Relaxed structures: InGaSSe

In InGaSSe, one In atom in 7 was replaced by Zn or Pb. All runs used one cell of 28 atoms, in which the atoms and the lattice relaxed.

Zn substituting for In in InGaSSe (R3m), 1 in 7, relaxed in PBE+D3(BJ) (VASP):
{"group": "R3", "cell": {"a": 10.109, "c": 23.435}, "sites": [["Ga", "3a", 0, 0, 0.1533], ["Ga", "9b", 0.0476, 0.8101, 0.8084], ["Ga", "9b", 0.1432, 0.4293, 0.1417], ["In", "9b", 0.0495, 0.8098, 0.9203], ["In", "9b", 0.1432, 0.4259, 0.2536], ["S", "3a", 0, 0, 0.9719], ["S", "9b", 0.0501, 0.8109, 0.6384], ["S", "9b", 0.1494, 0.437, 0.9684], ["Se", "3a", 0, 0, 0.7593], ["Se", "9b", 0.0476, 0.8095, 0.426], ["Se", "9b", 0.1466, 0.4337, 0.7629], ["Zn", "3a", 0, 0, 0.2599]]}

Pb substituting for In in InGaSSe (R3m), 1 in 7, spin-polarized, relaxed in PBE+D3(BJ) (VASP):
{"group": "R3", "cell": {"a": 10.169, "c": 24.039}, "sites": [["Ga", "3a", 0, 0, 0.437], ["Ga", "9b", 0.0463, 0.2393, 0.0945], ["Ga", "9b", 0.1427, 0.7153, 0.4278], ["In", "9b", 0.0435, 0.2378, 0.985], ["In", "9b", 0.1431, 0.7152, 0.3183], ["Pb", "3a", 0, 0, 0.3159], ["S", "3a", 0, 0, 0.602], ["S", "9b", 0.0507, 0.253, 0.2628], ["S", "9b", 0.1402, 0.7097, 0.6019], ["Se", "3a", 0, 0, 0.8079], ["Se", "9b", 0.0501, 0.2474, 0.4793], ["Se", "9b", 0.1419, 0.7123, 0.8082]]}
